Relaxed structures from a DFT study of Ti on Zr's site in ZrO2 (P21/c)

They can include metastable forms and reference structures, such as a clean host or a free molecule. Learned potentials proposed many of the starting structures, and made any amorphous part.

A periodic cell (O48TiZr23), relaxed in r2SCAN:
72
Lattice="6.0144 -5.2253 -5.2696 6.0144 5.2253 -5.2696 3.4302 0 10.5104" pbc="T T T"
O 8.542 0.892 -7.088
Zr 10.277 -0.229 -6.81
Zr 7.335 -2.844 -6.375
Zr 7.348 2.404 -6.366
O 9.066 -1.752 -6.058
O 10.92 1.278 -5.409
O 6.254 -1.264 -5.151
O 11.397 -1.272 -5.15
O 6.292 4.039 -5.087
O 8.102 1.737 -4.45
O 8.061 -3.565 -4.423
Zr 9.832 -2.397 -4.161
Zr 9.812 2.849 -4.178
Zr 12.073 0.221 -3.751
Zr 6.912 0.219 -3.744
O 8.633 -0.898 -3.452
O 5.398 -3.933 -2.803
O 5.346 1.342 -2.754
O 10.494 1.347 -2.772
O 5.818 -1.361 -2.524
O 10.976 -1.346 -2.529
O 5.826 3.879 -2.507
O 7.648 -4.37 -1.898
O 2.524 0.88 -1.819
O 7.67 0.87 -1.827
O 12.828 0.888 -1.842
Zr 4.25 -0.219 -1.538
Zr 9.4 -0.222 -1.539
Zr 14.574 -0.202 -1.529
Zr 6.48 -2.847 -1.139
Zr 6.484 2.399 -1.118
O 8.217 -1.753 -0.84
O 3.067 -1.737 -0.816
O 8.217 3.492 -0.83
O 4.902 1.271 -0.122
O 10.062 1.27 -0.135
O 5.392 -1.267 0.106
O 10.543 -1.267 0.101
O 7.255 -3.516 0.766
O 7.238 1.741 0.804
O 12.395 1.73 0.787
Zr 8.969 -2.396 1.081
Zr 8.968 2.843 1.096
Zr 6.054 0.224 1.508
Zr 11.204 0.224 1.515
Ti 0.983 0.266 1.536
O 7.775 -0.887 1.803
O 12.916 -0.892 1.817
O 2.547 -0.841 1.782
O 7.783 4.348 1.813
O 9.639 -3.881 2.491
O 4.474 1.343 2.503
O 9.631 1.346 2.499
O 4.91 -1.338 2.726
O 10.108 -1.345 2.734
O 10.114 3.886 2.747
O 6.808 0.876 3.429
Zr 3.37 -0.207 3.717
Zr 8.539 -0.218 3.723
Zr 5.617 -2.829 4.148
Zr 5.642 2.396 4.158
O 7.353 -1.738 4.43
O 7.384 3.498 4.447
O 9.21 -3.942 5.128
O 4.053 1.27 5.125
O 9.207 1.287 5.13
O 4.531 -1.268 5.372
O 6.392 1.747 6.064
Zr 8.128 -2.423 6.344
Zr 8.148 2.875 6.366
Zr 5.215 0.224 6.77
O 6.929 -0.886 7.061

A periodic cell (O48TiZr23, charge +2), relaxed in r2SCAN:
72
Lattice="6.0144 -5.2253 -5.2696 6.0144 5.2253 -5.2696 3.4302 0 10.5104" pbc="T T T"
O 8.528 0.862 -7.093
Zr 10.225 -0.236 -6.777
Zr 7.344 2.377 -6.388
O 9.011 -1.842 -5.953
O 10.894 1.295 -5.401
O 6.284 -1.292 -5.173
O 11.386 -1.259 -5.164
O 6.251 3.974 -5.1
O 8.089 1.733 -4.479
Zr 9.78 2.836 -4.187
Zr 9.908 -2.358 -4.097
Zr 6.916 0.219 -3.755
Zr 12.093 0.239 -3.775
O 7.916 -3.545 -3.558
O 8.664 -0.86 -3.458
O 10.533 1.359 -2.78
O 5.386 -3.972 -2.739
O 5.341 1.362 -2.741
O 5.798 -1.328 -2.548
O 10.998 -1.332 -2.538
O 5.863 3.938 -2.532
O 7.887 -4.041 -2.159
O 7.698 0.934 -1.869
O 12.908 0.959 -1.926
O 2.491 0.893 -1.788
Zr 9.399 -0.194 -1.551
Zr 14.574 -0.21 -1.557
Zr 4.209 -0.196 -1.541
Zr 6.4 -2.764 -1.132
Zr 6.493 2.39 -1.117
O 3.048 -1.735 -0.819
O 8.15 -1.66 -0.829
O 8.167 3.609 -0.816
O 4.89 1.284 -0.109
O 10.094 1.283 -0.15
O 5.378 -1.277 0.089
O 10.527 -1.28 0.075
O 7.331 -3.654 0.557
O 12.477 1.648 0.744
O 7.274 1.709 0.747
Zr 8.948 -2.4 1.01
Zr 8.974 2.847 1.083
Ti 0.783 0.009 1.529
Zr 6.075 0.222 1.487
Zr 11.213 0.215 1.484
O 7.723 -0.968 1.823
O 2.481 -0.857 1.793
O 7.763 4.301 1.847
O 12.889 -0.967 1.887
O 9.618 -3.878 2.447
O 4.521 1.345 2.498
O 9.644 1.337 2.47
O 4.904 -1.33 2.716
O 10.084 -1.335 2.675
O 10.108 3.886 2.742
O 6.837 0.894 3.394
Zr 3.45 -0.239 3.707
Zr 8.522 -0.219 3.709
Zr 10.709 -2.766 4.005
Zr 5.651 -2.841 4.141
Zr 5.65 2.394 4.144
O 7.376 -1.74 4.464
O 7.353 3.536 4.473
O 4.071 1.249 5.095
O 9.196 1.265 5.12
O 9.436 -3.984 5.177
O 4.546 -1.286 5.358
O 6.387 1.709 6.046
Zr 8.151 -2.423 6.352
Zr 8.091 2.814 6.357
Zr 5.201 0.199 6.767
O 6.912 -0.912 7.07

A periodic cell (O48TiZr23, charge -2, atomic moments summing to 1.7 μB), relaxed in r2SCAN:
72
Lattice="6.0144 -5.2253 -5.2696 6.0144 5.2253 -5.2696 3.4302 0 10.5104" pbc="T T T"
O 8.501 0.843 -7.055
Zr 10.296 -0.21 -6.814
Zr 7.337 2.41 -6.365
Zr 7.364 -2.88 -6.325
O 9.093 -1.751 -6.101
O 10.923 1.261 -5.362
O 6.264 -1.263 -5.152
O 11.423 -1.268 -5.155
O 6.264 3.928 -5.206
O 8.087 -3.449 -4.445
O 8.081 1.759 -4.438
Zr 9.785 -2.409 -4.19
Zr 9.814 2.868 -4.163
Zr 6.916 0.223 -3.75
Zr 12.057 0.219 -3.741
O 8.666 -0.833 -3.467
O 5.346 1.34 -2.764
O 5.257 -3.874 -2.698
O 10.488 1.357 -2.744
O 5.846 -1.345 -2.526
O 10.974 -1.338 -2.516
O 5.817 3.855 -2.515
O 7.649 -4.356 -1.825
O 2.541 0.856 -1.835
O 7.661 0.865 -1.81
O 12.823 0.879 -1.83
Zr 4.261 -0.234 -1.543
Zr 9.394 -0.219 -1.536
Zr 14.587 -0.211 -1.53
Zr 6.48 -2.867 -1.133
Zr 6.471 2.407 -1.126
O 3.09 -1.77 -0.847
O 8.23 -1.753 -0.835
O 8.22 3.478 -0.833
O 4.919 1.264 -0.136
O 10.056 1.267 -0.125
O 5.409 -1.264 0.103
O 10.547 -1.265 0.111
O 7.245 -3.494 0.811
O 7.239 1.745 0.811
O 12.37 1.751 0.811
Zr 8.976 -2.402 1.089
Zr 8.97 2.845 1.083
Zr 6.052 0.224 1.51
Zr 11.208 0.22 1.533
Ti 0.878 0.234 1.562
O 2.643 -0.862 1.789
O 7.789 -0.875 1.792
O 12.925 -0.868 1.793
O 7.788 4.352 1.807
O 9.653 -3.899 2.486
O 4.49 1.35 2.502
O 9.618 1.354 2.5
O 10.105 -1.36 2.738
O 4.979 -1.339 2.738
O 10.136 3.883 2.703
O 6.816 0.877 3.431
Zr 3.346 -0.207 3.672
Zr 8.547 -0.235 3.726
Zr 5.625 -2.829 4.156
Zr 5.633 2.395 4.15
O 7.351 -1.735 4.428
O 7.344 3.511 4.431
O 9.134 -3.919 5.102
O 4.054 1.274 5.125
O 9.194 1.256 5.123
O 4.529 -1.261 5.355
O 6.395 1.753 6.057
Zr 8.159 2.888 6.345
Zr 8.156 -2.446 6.357
Zr 5.228 0.22 6.755
O 6.952 -0.875 7.041

A periodic cell (O48TiZr23, charge -1, atomic moments summing to 0.9 μB), relaxed in r2SCAN:
72
Lattice="6.0144 -5.2253 -5.2696 6.0144 5.2253 -5.2696 3.4302 0 10.5104" pbc="T T T"
O 8.518 0.869 -7.074
Zr 10.284 -0.209 -6.813
Zr 7.35 -2.857 -6.353
Zr 7.34 2.413 -6.363
O 9.077 -1.747 -6.089
O 10.924 1.263 -5.379
O 11.403 -1.273 -5.155
O 6.279 3.979 -5.156
O 6.259 -1.261 -5.148
O 8.091 -3.516 -4.463
O 8.094 1.741 -4.451
Zr 9.792 -2.412 -4.181
Zr 9.811 2.861 -4.163
Zr 6.914 0.226 -3.747
Zr 12.063 0.215 -3.746
O 8.646 -0.869 -3.459
O 5.346 1.349 -2.76
O 10.49 1.35 -2.755
O 5.307 -3.882 -2.728
O 5.833 -1.347 -2.525
O 10.971 -1.341 -2.521
O 5.824 3.879 -2.512
O 7.632 -4.376 -1.858
O 2.529 0.869 -1.834
O 7.667 0.871 -1.819
O 12.826 0.883 -1.835
Zr 4.252 -0.225 -1.542
Zr 9.397 -0.222 -1.537
Zr 14.58 -0.205 -1.528
Zr 6.474 -2.854 -1.129
Zr 6.479 2.406 -1.121
O 3.081 -1.752 -0.831
O 8.223 -1.758 -0.841
O 8.216 3.488 -0.824
O 4.916 1.265 -0.134
O 10.06 1.267 -0.129
O 5.401 -1.267 0.104
O 10.542 -1.266 0.106
O 7.248 -3.505 0.791
O 7.24 1.741 0.805
O 12.386 1.741 0.8
Zr 8.97 -2.4 1.085
Zr 8.969 2.845 1.09
Zr 6.055 0.224 1.51
Zr 11.205 0.223 1.523
Ti 0.925 0.241 1.577
O 2.628 -0.872 1.803
O 7.784 -0.878 1.795
O 12.925 -0.877 1.799
O 7.782 4.347 1.813
O 9.643 -3.888 2.487
O 4.485 1.346 2.501
O 9.624 1.352 2.5
O 4.967 -1.339 2.738
O 10.106 -1.349 2.736
O 10.123 3.886 2.722
O 6.815 0.881 3.429
Zr 3.362 -0.217 3.691
Zr 8.542 -0.225 3.723
Zr 5.625 -2.83 4.153
Zr 5.635 2.397 4.151
O 7.355 -1.737 4.429
O 7.36 3.507 4.439
O 9.186 -3.936 5.121
O 4.053 1.272 5.122
O 9.199 1.274 5.125
O 4.529 -1.264 5.362
O 6.395 1.749 6.058
Zr 8.152 2.884 6.35
Zr 8.14 -2.431 6.352
Zr 5.218 0.224 6.76
O 6.939 -0.883 7.05

A periodic cell (O96TiZr47), relaxed in r2SCAN:
144
Lattice="-4.2916 10.4506 -5.2504 -4.2916 -10.4506 -5.2504 -6.8758 0 10.5295" pbc="T T T"
Ti -7.6 0.26 -8.961
O -9.185 1.302 -8.035
O -8.759 -1.346 -7.752
O -6.925 -4.355 -7.055
O -6.944 0.849 -7.125
Zr -10.319 -0.221 -6.787
Zr -8.109 -2.825 -6.353
Zr -8.105 2.384 -6.372
O -6.372 -1.741 -6.066
O -6.368 3.468 -6.078
O -4.524 -9.168 -5.363
O -4.534 -3.959 -5.363
O -9.676 1.276 -5.377
O -4.539 1.262 -5.374
O -4.523 6.508 -5.363
O -9.198 -1.267 -5.124
O -7.34 1.715 -4.459
O -7.354 -3.48 -4.423
O -7.338 6.971 -4.418
Zr -5.603 -7.644 -4.145
Zr -10.774 -2.393 -4.137
Zr -5.621 -2.397 -4.139
Zr -5.624 2.825 -4.149
Zr -5.582 8.093 -4.129
Zr -8.53 -5.008 -3.715
Zr -3.39 -5.007 -3.727
Zr -8.536 0.217 -3.722
Zr -3.382 0.213 -3.722
Zr -3.39 5.445 -3.721
Zr -8.532 5.452 -3.719
O -6.8 -6.1 -3.435
O -11.961 -0.872 -3.424
O -6.803 -0.873 -3.432
O -6.808 4.344 -3.437
O -10.113 -3.881 -2.722
O -4.953 -3.884 -2.73
O -10.11 1.344 -2.733
O -4.958 1.341 -2.737
O -4.959 6.567 -2.732
O -4.482 -6.582 -2.504
O -9.632 -1.342 -2.495
O -4.473 -1.347 -2.497
O -9.638 3.882 -2.49
O -4.479 3.88 -2.506
O -7.786 -4.353 -1.791
O -2.63 -4.36 -1.803
O -12.939 0.877 -1.788
O -7.784 0.877 -1.801
O -2.631 0.87 -1.801
O -7.787 6.094 -1.794
Zr -6.051 -5.443 -1.516
Zr -11.208 -0.216 -1.508
Zr -6.052 -0.22 -1.512
Zr -6.052 5.006 -1.514
Zr -8.973 -2.83 -1.083
Zr -3.796 -2.829 -1.079
Zr -8.971 2.395 -1.087
Zr -3.814 2.393 -1.095
Zr -8.968 7.62 -1.085
O -7.24 -6.958 -0.8
O -12.386 -1.744 -0.796
O -7.241 -1.738 -0.8
O -2.049 -1.741 -0.804
O -7.241 3.487 -0.802
O -2.077 3.477 -0.815
O -7.233 8.714 -0.806
O -5.382 -3.952 -0.102
O -10.557 -3.947 -0.089
O -10.553 1.271 -0.096
O -5.393 1.27 -0.105
O -10.548 6.49 -0.095
O -5.39 6.494 -0.105
O -10.068 -6.487 0.135
O -4.905 -6.494 0.122
O -10.07 -1.264 0.138
O -4.908 -1.268 0.129
O -10.079 3.949 0.145
O -4.91 3.956 0.126
O -8.216 -8.71 0.831
O -13.373 -3.48 0.85
O -8.219 -3.487 0.837
O -8.221 1.742 0.835
O -3.06 1.739 0.823
O -8.218 6.968 0.835
O -13.41 1.657 0.878
Zr -6.483 -7.614 1.112
Zr -11.661 -2.38 1.122
Zr -6.485 -2.396 1.118
Zr -11.644 2.825 1.135
Zr -6.486 2.834 1.117
Zr -9.409 -5.004 1.549
Zr -9.405 0.22 1.542
Zr -4.247 0.223 1.539
Zr -9.405 5.449 1.545
O -7.678 -6.103 1.838
O -7.677 -0.875 1.828
O -2.524 -0.878 1.82
O -12.907 -0.841 1.81
O -12.834 4.332 1.84
O -7.673 4.357 1.827
O -10.982 -3.874 2.535
O -5.826 -3.884 2.529
O -10.989 1.343 2.53
O -5.825 1.344 2.527
O -10.983 6.57 2.537
O -10.498 -6.576 2.767
O -10.544 -1.336 2.754
O -5.346 -1.343 2.758
O -10.5 3.876 2.761
O -5.344 3.883 2.755
O -10.494 9.109 2.779
O -3.479 0.888 3.444
O -8.659 -4.36 3.474
O -8.659 0.867 3.464
O -8.657 6.104 3.467
Zr -12.091 -0.216 3.748
Zr -6.921 -0.22 3.748
Zr -6.92 5.012 3.746
Zr -6.928 -5.453 3.754
Zr -12.072 -5.447 3.758
Zr -12.067 5.008 3.759
Zr -9.854 -8.073 4.175
Zr -9.843 -2.83 4.175
Zr -9.837 2.391 4.174
Zr -4.675 2.394 4.162
Zr -9.834 7.633 4.183
O -8.119 -6.986 4.488
O -8.111 -1.741 4.455
O -8.105 3.484 4.453
O -6.254 1.269 5.154
O -10.917 -6.494 5.397
O -10.927 -1.271 5.396
O -5.779 -1.269 5.39
O -10.93 3.962 5.394
O -10.88 9.262 5.454
O -9.084 -3.487 6.095
O -9.085 1.743 6.093
Zr -7.354 -2.391 6.381
Zr -7.349 2.834 6.373
Zr -5.108 0.221 6.795
O -8.526 -0.87 7.092
O -8.531 4.355 7.084
O -6.686 1.345 7.784
Zr -7.76 -0.206 9.033

A periodic cell (O96TiZr47, charge +2), relaxed in r2SCAN:
144
Lattice="-4.2916 10.4506 -5.2504 -4.2916 -10.4506 -5.2504 -6.8758 0 10.5295" pbc="T T T"
Ti -7.793 0.003 -8.971
O -9.186 1.265 -7.971
O -8.716 -1.289 -7.773
O -6.703 1.185 -7.397
O -6.928 -4.334 -7.061
Zr -10.369 -0.21 -6.756
Zr -8.116 -2.832 -6.333
Zr -8.182 2.461 -6.342
O -6.43 -1.62 -6.056
O -6.436 3.544 -6.038
O -4.542 -3.961 -5.372
O -4.524 1.243 -5.393
O -9.703 1.292 -5.351
O -4.539 6.496 -5.359
O -9.214 -1.262 -5.137
O -7.263 1.568 -4.641
O -7.338 -3.495 -4.461
O -7.358 6.931 -4.438
Zr -5.636 2.818 -4.171
Zr -5.589 -7.654 -4.132
Zr -10.785 -2.388 -4.131
Zr -5.627 -2.385 -4.142
Zr -5.658 8.037 -4.138
Zr -8.537 -5.011 -3.726
Zr -3.389 -5.004 -3.729
Zr -8.538 0.212 -3.726
Zr -3.381 0.209 -3.725
Zr -8.56 5.434 -3.699
Zr -3.408 5.433 -3.725
O -6.809 -6.127 -3.442
O -11.977 -0.862 -3.411
O -6.835 -0.919 -3.395
O -6.859 4.272 -3.405
O -10.116 -3.881 -2.73
O -4.969 -3.876 -2.738
O -10.111 1.339 -2.724
O -4.946 1.342 -2.75
O -4.972 6.589 -2.723
O -4.507 -6.563 -2.514
O -9.64 -1.334 -2.499
O -4.481 -1.339 -2.509
O -9.67 3.875 -2.48
O -4.486 3.886 -2.509
O -7.742 0.939 -1.867
O -7.789 -4.334 -1.816
O -2.637 -4.338 -1.824
O -2.609 0.878 -1.811
O -7.785 6.099 -1.81
O -12.975 0.884 -1.725
Zr -6.086 -5.431 -1.523
Zr -11.225 -0.208 -1.501
Zr -6.052 -0.219 -1.516
Zr -6.062 4.991 -1.509
Zr -8.98 -2.815 -1.091
Zr -3.828 -2.833 -1.099
Zr -8.971 2.389 -1.09
Zr -3.808 2.393 -1.101
Zr -8.983 7.604 -1.088
O -7.261 -6.946 -0.78
O -12.407 -1.742 -0.794
O -7.259 -1.71 -0.781
O -2.075 -1.744 -0.805
O -7.26 3.504 -0.777
O -2.044 3.45 -0.81
O -7.254 8.709 -0.796
O -12.462 3.382 -0.652
O -5.399 -3.965 -0.103
O -10.564 -3.936 -0.099
O -10.574 1.281 -0.078
O -5.371 1.272 -0.107
O -10.559 6.476 -0.093
O -5.393 6.491 -0.102
O -10.073 -6.479 0.123
O -4.915 -6.51 0.125
O -10.085 -1.261 0.135
O -4.908 -1.276 0.126
O -4.903 3.947 0.121
O -10.083 3.947 0.156
O -8.238 -8.716 0.848
O -13.386 -3.493 0.836
O -8.216 -3.502 0.828
O -8.209 1.715 0.809
O -3.009 1.692 0.806
O -8.222 6.971 0.833
Zr -6.519 -7.626 1.128
Zr -11.677 -2.398 1.1
Zr -6.483 -2.404 1.119
Zr -6.482 2.831 1.114
Zr -11.563 2.858 1.206
Zr -9.412 -4.991 1.529
Zr -9.377 0.21 1.529
Zr -4.25 0.215 1.535
Zr -9.391 5.459 1.544
O -13.547 1.672 1.74
O -12.97 -0.855 1.811
O -7.677 -0.897 1.839
O -2.524 -0.9 1.847
O -7.675 4.347 1.83
O -12.814 4.353 1.85
O -7.726 -6.147 1.891
O -10.982 -3.877 2.525
O -5.856 -3.912 2.539
O -10.938 1.336 2.532
O -5.823 1.336 2.521
O -10.978 6.569 2.535
O -10.527 -6.562 2.729
O -10.561 -1.342 2.746
O -5.34 3.881 2.747
O -5.343 -1.358 2.757
O -10.489 3.879 2.769
O -10.505 9.109 2.79
O -3.488 0.892 3.45
O -8.681 -4.398 3.489
O -8.646 0.857 3.463
O -8.649 6.102 3.459
Zr -12.006 -0.245 3.738
Zr -6.914 -0.227 3.75
Zr -6.908 5.016 3.734
Zr -6.956 -5.479 3.779
Zr -12.096 -5.432 3.753
Zr -12.088 5.02 3.763
Zr -9.906 -7.999 4.066
Zr -9.831 -2.845 4.175
Zr -9.816 2.382 4.175
Zr -4.694 2.397 4.164
Zr -9.834 7.602 4.167
O -8.104 3.49 4.447
O -8.11 -1.753 4.453
O -11.184 -9.217 5.228
O -6.261 1.268 5.154
O -10.9 -6.514 5.389
O -10.923 -1.284 5.382
O -5.784 -1.275 5.396
O -10.953 3.941 5.391
O -10.933 9.2 5.45
O -9.089 -3.491 6.085
O -9.09 1.738 6.085
Zr -7.372 2.839 6.345
Zr -7.355 -2.401 6.379
Zr -5.124 0.207 6.802
O -8.528 -0.878 7.101
O -8.552 4.358 7.082
O -6.713 1.352 7.77
Zr -7.773 -0.217 9.016

A periodic cell (O96TiZr47, charge -2, atomic moments summing to 1.7 μB), relaxed in r2SCAN:
144
Lattice="-4.2916 10.4506 -5.2504 -4.2916 -10.4506 -5.2504 -6.8758 0 10.5295" pbc="T T T"
Ti -7.716 0.225 -8.944
O -8.784 -1.383 -7.75
O -6.92 -4.366 -7.059
O -6.945 0.87 -7.052
Zr -10.311 -0.216 -6.788
Zr -8.111 -2.838 -6.365
Zr -8.111 2.364 -6.373
O -6.38 -1.753 -6.065
O -6.369 3.477 -6.074
O -4.597 -9.148 -5.386
O -4.532 -3.959 -5.367
O -4.529 1.264 -5.373
O -4.531 6.476 -5.37
O -9.688 1.261 -5.331
O -9.194 -1.275 -5.125
O -7.355 -3.488 -4.422
O -7.356 1.737 -4.425
O -7.345 6.971 -4.427
Zr -5.621 -2.394 -4.153
Zr -5.621 2.82 -4.158
Zr -5.578 8.097 -4.151
Zr -5.581 -7.668 -4.137
Zr -10.771 -2.4 -4.146
Zr -8.521 -5.02 -3.72
Zr -3.384 -5.008 -3.73
Zr -8.542 0.218 -3.719
Zr -3.382 0.21 -3.731
Zr -3.385 5.44 -3.73
Zr -8.523 5.452 -3.729
O -6.795 -6.106 -3.437
O -11.945 -0.875 -3.437
O -6.806 -0.873 -3.437
O -6.801 4.347 -3.442
O -5.053 -9.098 -2.677
O -10.108 -3.889 -2.731
O -4.96 -3.881 -2.738
O -10.11 1.344 -2.721
O -4.963 1.334 -2.742
O -4.959 6.552 -2.746
O -4.458 -6.565 -2.512
O -9.626 -1.353 -2.499
O -4.479 -1.348 -2.508
O -9.625 3.878 -2.504
O -4.477 3.865 -2.51
O -7.783 -4.362 -1.795
O -2.631 -4.351 -1.806
O -12.917 0.858 -1.807
O -7.787 0.866 -1.794
O -2.636 0.861 -1.807
O -7.783 6.086 -1.797
Zr -6.043 -5.456 -1.527
Zr -11.203 -0.23 -1.505
Zr -6.051 -0.223 -1.518
Zr -6.043 5.002 -1.525
Zr -8.976 -2.844 -1.085
Zr -3.805 -2.832 -1.088
Zr -8.974 2.395 -1.085
Zr -3.802 2.382 -1.095
Zr -8.957 7.617 -1.089
O -7.233 -6.973 -0.809
O -12.369 -1.769 -0.818
O -7.238 -1.75 -0.81
O -2.1 -1.721 -0.811
O -7.232 3.477 -0.812
O -2.088 3.483 -0.817
O -7.234 8.698 -0.805
O -10.535 -3.974 -0.099
O -5.391 -3.958 -0.11
O -10.535 1.258 -0.101
O -5.398 1.264 -0.111
O -10.543 6.494 -0.099
O -5.39 6.486 -0.111
O -10.06 -6.503 0.136
O -4.91 -6.491 0.119
O -10.05 -1.274 0.131
O -4.916 -1.269 0.122
O -10.052 3.956 0.125
O -4.909 3.953 0.12
O -8.214 -8.704 0.833
O -13.373 -3.497 0.84
O -8.216 -3.489 0.836
O -8.213 1.738 0.833
O -3.078 1.744 0.83
O -13.37 1.769 0.836
O -8.216 6.957 0.835
Zr -6.475 -7.619 1.112
Zr -11.661 -2.365 1.135
Zr -6.482 -2.4 1.113
Zr -11.68 2.807 1.109
Zr -6.48 2.829 1.11
Zr -9.409 -5.013 1.55
Zr -9.408 0.217 1.543
Zr -4.243 0.216 1.538
Zr -9.408 5.433 1.545
O -7.661 -6.091 1.817
O -12.815 -0.881 1.823
O -7.664 -0.872 1.817
O -2.533 -0.878 1.819
O -7.665 4.348 1.819
O -12.808 4.382 1.823
O -10.977 -3.88 2.535
O -5.813 -3.885 2.519
O -10.968 1.344 2.532
O -5.831 1.343 2.522
O -10.975 6.574 2.531
O -10.474 9.106 2.741
O -10.487 -6.582 2.768
O -5.346 -1.353 2.751
O -10.472 -1.344 2.762
O -10.492 3.878 2.769
O -5.338 3.874 2.753
O -8.645 -4.352 3.464
O -8.64 0.868 3.462
O -3.516 0.85 3.467
O -8.651 6.078 3.464
Zr -6.91 -5.45 3.744
Zr -12.114 -0.216 3.703
Zr -6.911 -0.223 3.74
Zr -6.919 5.003 3.744
Zr -12.061 -5.463 3.758
Zr -12.068 4.999 3.753
Zr -9.823 -8.106 4.219
Zr -9.84 -2.828 4.17
Zr -9.836 2.385 4.169
Zr -4.672 2.384 4.16
Zr -9.842 7.63 4.177
O -8.089 -6.967 4.437
O -8.095 -1.742 4.448
O -8.091 3.47 4.455
O -6.25 1.263 5.153
O -10.915 9.142 5.341
O -10.917 -6.489 5.394
O -10.929 -1.272 5.387
O -5.765 -1.272 5.374
O -10.914 3.946 5.394
O -9.082 -3.473 6.093
O -9.073 1.735 6.094
Zr -7.345 -2.39 6.372
Zr -7.335 2.823 6.385
Zr -5.098 0.215 6.787
O -8.524 -0.874 7.085
O -8.524 4.344 7.081
O -6.669 1.327 7.78
Zr -7.746 -0.216 9.029

A periodic cell (O96TiZr47, charge -1, atomic moments summing to 0.9 μB), relaxed in r2SCAN:
144
Lattice="-4.2916 10.4506 -5.2504 -4.2916 -10.4506 -5.2504 -6.8758 0 10.5295" pbc="T T T"
Ti -7.66 0.234 -8.928
O -8.767 -1.352 -7.752
O -6.925 -4.357 -7.058
O -6.961 0.844 -7.089
Zr -10.318 -0.213 -6.787
Zr -8.109 -2.827 -6.357
Zr -8.114 2.376 -6.373
O -6.376 -1.747 -6.06
O -6.367 3.47 -6.081
O -4.549 -9.164 -5.368
O -4.532 -3.957 -5.365
O -4.533 1.266 -5.375
O -4.529 6.493 -5.367
O -9.684 1.268 -5.348
O -9.196 -1.269 -5.124
O -7.355 -3.483 -4.424
O -7.35 1.728 -4.442
O -7.342 6.971 -4.426
Zr -5.622 2.822 -4.155
Zr -5.595 -7.653 -4.14
Zr -10.774 -2.395 -4.142
Zr -5.622 -2.394 -4.144
Zr -5.581 8.098 -4.144
Zr -8.527 -5.009 -3.718
Zr -3.388 -5.005 -3.729
Zr -8.541 0.22 -3.717
Zr -3.381 0.213 -3.727
Zr -3.385 5.443 -3.73
Zr -8.528 5.453 -3.726
O -6.799 -6.102 -3.437
O -11.954 -0.872 -3.433
O -6.806 -0.872 -3.434
O -6.803 4.349 -3.443
O -4.991 -9.104 -2.713
O -10.112 -3.883 -2.728
O -4.957 -3.88 -2.734
O -10.112 1.348 -2.725
O -4.96 1.339 -2.741
O -4.955 6.566 -2.741
O -4.469 -6.565 -2.509
O -9.63 -1.346 -2.497
O -4.476 -1.345 -2.503
O -9.629 3.882 -2.498
O -4.478 3.876 -2.51
O -7.784 -4.356 -1.795
O -2.63 -4.355 -1.805
O -12.931 0.867 -1.802
O -7.785 0.874 -1.797
O -2.635 0.868 -1.803
O -7.783 6.09 -1.799
Zr -6.049 -5.446 -1.521
Zr -11.207 -0.222 -1.505
Zr -6.053 -0.22 -1.516
Zr -6.047 5.005 -1.521
Zr -8.975 -2.835 -1.085
Zr -3.802 -2.829 -1.087
Zr -8.972 2.397 -1.085
Zr -3.809 2.391 -1.097
Zr -8.963 7.617 -1.087
O -7.236 -6.965 -0.807
O -12.377 -1.754 -0.807
O -7.238 -1.743 -0.807
O -2.079 -1.73 -0.811
O -7.236 3.486 -0.808
O -2.084 3.482 -0.817
O -7.234 8.705 -0.809
O -10.54 -3.965 -0.099
O -5.385 -3.955 -0.107
O -10.538 1.264 -0.1
O -5.394 1.268 -0.11
O -10.545 6.491 -0.098
O -5.389 6.491 -0.111
O -10.063 -6.495 0.135
O -4.906 -6.491 0.118
O -10.056 -1.267 0.133
O -4.911 -1.267 0.124
O -10.067 3.953 0.133
O -4.908 3.958 0.123
O -8.214 -8.704 0.83
O -13.372 -3.495 0.839
O -8.216 -3.487 0.834
O -13.378 1.711 0.833
O -8.214 1.741 0.832
O -3.071 1.745 0.826
O -8.216 6.961 0.832
Zr -6.479 -7.614 1.112
Zr -11.658 -2.371 1.132
Zr -6.484 -2.396 1.113
Zr -11.675 2.808 1.117
Zr -6.482 2.834 1.112
Zr -9.408 -5.006 1.547
Zr -9.402 0.218 1.541
Zr -4.245 0.221 1.536
Zr -9.41 5.441 1.545
O -7.667 -6.094 1.823
O -12.828 -0.876 1.83
O -7.665 -0.871 1.821
O -2.526 -0.875 1.815
O -12.823 4.361 1.831
O -7.67 4.353 1.821
O -10.977 -3.878 2.539
O -5.818 -3.881 2.521
O -10.971 1.342 2.533
O -5.827 1.346 2.522
O -10.979 6.574 2.533
O -10.497 -6.572 2.765
O -10.485 -1.342 2.765
O -5.343 -1.348 2.753
O -10.498 3.878 2.766
O -5.34 3.881 2.752
O -10.486 9.109 2.756
O -8.648 -4.354 3.467
O -8.645 0.871 3.462
O -3.502 0.867 3.456
O -8.654 6.093 3.464
Zr -6.915 -5.449 3.745
Zr -12.095 -0.224 3.722
Zr -6.914 -0.22 3.742
Zr -6.919 5.008 3.744
Zr -12.068 -5.451 3.757
Zr -12.065 5.005 3.754
Zr -9.837 -8.082 4.197
Zr -9.836 -2.829 4.174
Zr -9.835 2.39 4.17
Zr -4.675 2.391 4.161
Zr -9.838 7.635 4.181
O -8.102 -6.97 4.452
O -8.098 -1.741 4.452
O -8.099 3.481 4.453
O -6.252 1.266 5.152
O -10.921 -6.487 5.395
O -10.925 -1.273 5.393
O -5.769 -1.269 5.38
O -10.925 3.954 5.392
O -10.903 9.202 5.39
O -9.08 -3.479 6.095
O -9.08 1.74 6.093
Zr -7.346 -2.389 6.375
Zr -7.343 2.83 6.376
Zr -5.103 0.22 6.79
O -8.524 -0.871 7.085
O -8.528 4.348 7.083
O -6.681 1.339 7.782
Zr -7.754 -0.209 9.031
